Relaxed structures: AgGaSe2

The amount of Hg in AgGaSe2 was varied, by putting it in place of one Ag atom in cells of 40 and 16 atoms. In each cell the atoms and the lattice relaxed.

AgGaSe2 (I-42d), relaxed in r2SCAN+rVV10 (our DFT code):
{"group": "I-42d", "cell": {"a": 5.989, "c": 10.916}, "sites": [["Ag", "4a", 0, 0, 0], ["Ga", "4b", 0, 0, 0.5], ["Se", "8d", 0.2187, 0.75, 0.625]]}

Hg substituting for Ag in AgGaSe2 (I-42d), 10% Hg, relaxed in r2SCAN (our DFT code):
{"group": "I-4", "cell": {"a": 13.526, "c": 11.023}, "sites": [["Ag", "2d", 0, 0.5, 0.75], ["Ag", "8g", 0.099, 0.2015, 0.2518], ["Ag", "8g", 0.1016, 0.7013, 0.5005], ["Ga", "2b", 0, 0, 0.5], ["Ga", "2c", 0, 0.5, 0.25], ["Ga", "8g", 0.0995, 0.697, 0.0018], ["Ga", "8g", 0.1011, 0.2011, 0.7473], ["Hg", "2a", 0, 0, 0], ["Se", "8g", 0.0385, 0.3572, 0.1255], ["Se", "8g", 0.0456, 0.8311, 0.8693], ["Se", "8g", 0.0567, 0.8632, 0.3753], ["Se", "8g", 0.061, 0.3434, 0.6234], ["Se", "8g", 0.236, 0.7567, 0.1255]]}

Hg substituting for Ag in AgGaSe2 (I-42d), 10% Hg, relaxed in PBEsol (our DFT code):
{"group": "I-4", "cell": {"a": 13.28, "c": 11.167}, "sites": [["Ag", "2c", 0, 0.5, 0.25], ["Ag", "8g", 0.0988, 0.2015, 0.7488], ["Ag", "8g", 0.1007, 0.7006, 0.4988], ["Ga", "2b", 0, 0, 0.5], ["Ga", "2d", 0, 0.5, 0.75], ["Ga", "8g", 0.0998, 0.6973, 0.9976], ["Ga", "8g", 0.1019, 0.2005, 0.253], ["Hg", "2a", 0, 0, 0], ["Se", "8g", 0.0416, 0.3559, 0.8746], ["Se", "8g", 0.0465, 0.8351, 0.1302], ["Se", "8g", 0.055, 0.8596, 0.6241], ["Se", "8g", 0.0588, 0.345, 0.3755], ["Se", "8g", 0.2397, 0.7551, 0.8743]]}

Hg substituting for Ag in AgGaSe2 (I-42d), 10% Hg, relaxed in r2SCAN+rVV10 (our DFT code):
{"group": "I-4", "cell": {"a": 13.466, "c": 10.936}, "sites": [["Ag", "2d", 0, 0.5, 0.75], ["Ag", "8g", 0.0988, 0.2014, 0.2517], ["Ag", "8g", 0.1018, 0.7016, 0.5007], ["Ga", "2b", 0, 0, 0.5], ["Ga", "2c", 0, 0.5, 0.25], ["Ga", "8g", 0.0994, 0.6969, 0.0019], ["Ga", "8g", 0.1011, 0.2011, 0.7473], ["Hg", "2a", 0, 0, 0], ["Se", "8g", 0.0391, 0.3571, 0.1254], ["Se", "8g", 0.0458, 0.8315, 0.8692], ["Se", "8g", 0.0565, 0.8629, 0.3753], ["Se", "8g", 0.0605, 0.3436, 0.6234], ["Se", "8g", 0.2363, 0.7564, 0.1256]]}

Hg substituting for Ag in AgGaSe2 (I-42d), 10% Hg, relaxed in HSE06 (VASP):
{"group": "I-4", "cell": {"a": 13.521, "c": 11.091}, "sites": [["Ag", "2c", 0, 0.5, 0.25], ["Ag", "8g", 0.0992, 0.2011, 0.7489], ["Ag", "8g", 0.1013, 0.7011, 0.4991], ["Ga", "2b", 0, 0, 0.5], ["Ga", "2d", 0, 0.5, 0.75], ["Ga", "8g", 0.0996, 0.6973, 0.9979], ["Ga", "8g", 0.1013, 0.2008, 0.2529], ["Hg", "2a", 0, 0, 0], ["Se", "8g", 0.0381, 0.3573, 0.8744], ["Se", "8g", 0.0446, 0.832, 0.1296], ["Se", "8g", 0.0565, 0.8634, 0.6246], ["Se", "8g", 0.0619, 0.3434, 0.3762], ["Se", "8g", 0.2358, 0.7568, 0.8743]]}

Hg substituting for Ag in AgGaSe2 (I-42d), 25% Hg, relaxed in r2SCAN (our DFT code):
16
Lattice="3.0643 3.0661 -5.5118 3.0643 3.0661 5.5118 6.0837 -6.0874 0" pbc="T T T"
Se 7.376 -1.538 -4.196
Se 4.786 1.563 -4.111
Ga 6.117 3.077 -2.751
Se 7.641 -4.345 -1.398
Se 4.548 -1.72 -1.398
Se 7.572 1.794 -1.293
Se 4.663 4.361 -1.293
Ga 3.023 -3.004 -0.001
Ag 0.055 0.04 -0.005
Ag 6.051 -0.018 -0.005
Ga 3.084 3.027 -0.001
Se 7.878 -1.461 1.316
Se 4.384 1.526 1.401
Hg 6.095 -3.032 2.746
Ag 6.117 3.077 2.722
Ga 9.159 0.034 2.754

Hg substituting for Ag in AgGaSe2 (I-42d), 25% Hg, relaxed in PBEsol (our DFT code):
16
Lattice="2.979 2.9791 -5.642 2.979 2.9791 5.642 5.9769 -5.9771 0" pbc="T T T"
Se 7.274 -1.53 -4.29
Se 4.605 1.49 -4.224
Ga 5.972 -2.993 -2.789
Hg 8.951 -0.014 -2.813
Se 7.483 -4.357 -1.431
Se 4.461 -1.63 -1.431
Se 7.404 1.662 -1.353
Se 4.521 4.287 -1.353
Ga 2.985 -2.932 -0.001
Ag 0.037 0.028 0.011
Ag 5.93 -0.038 0.011
Ga 2.982 2.922 -0.001
Se 7.649 -1.477 1.352
Se 4.341 1.48 1.418
Ga 2.984 -0.005 2.796
Ag 5.963 2.974 2.814

Hg substituting for Ag in AgGaSe2 (I-42d), 25% Hg, relaxed in r2SCAN+rVV10 (our DFT code):
16
Lattice="3.055 3.0572 -5.451 3.055 3.0572 5.451 6.0607 -6.0651 0" pbc="T T T"
Se 7.358 -1.522 -4.148
Se 4.765 1.566 -4.069
Hg 9.128 0.037 -2.704
Ga 6.098 3.069 -2.719
Se 7.62 -4.331 -1.396
Se 4.526 -1.71 -1.396
Se 7.534 1.786 -1.263
Se 4.662 4.353 -1.263
Ga 3.011 -2.991 -0.003
Ag 6.025 -0.036 -0.005
Ag 0.06 0.061 -0.005
Ga 3.075 3.016 -0.003
Se 7.843 -1.462 1.303
Se 4.376 1.515 1.382
Ga 9.128 0.037 2.713
Ag 6.098 3.069 2.674

Hg substituting for Ag in AgGaSe2 (I-42d), 25% Hg, relaxed in HSE06 (VASP):
16
Lattice="3.0492 3.0524 -5.5701 3.0492 3.0524 5.5701 6.1017 -6.108 0" pbc="T T T"
Se 7.385 -1.553 -4.226
Se 4.783 1.532 -4.168
Ga 6.101 -3.055 -2.778
Hg 9.15 -0.002 -2.764
Se 7.638 -4.371 -1.409
Se 4.564 -1.738 -1.409
Se 7.58 1.763 -1.339
Se 4.619 4.34 -1.339
Ga 3.04 -3.02 -0.001
Ag 0.039 0.018 0.001
Ag 6.061 -0.019 0.001
Ga 3.06 3.018 -0.001
Se 7.865 -1.504 1.344
Se 4.367 1.518 1.402
Ga 3.05 -0.001 2.778
Ag 6.099 3.052 2.767
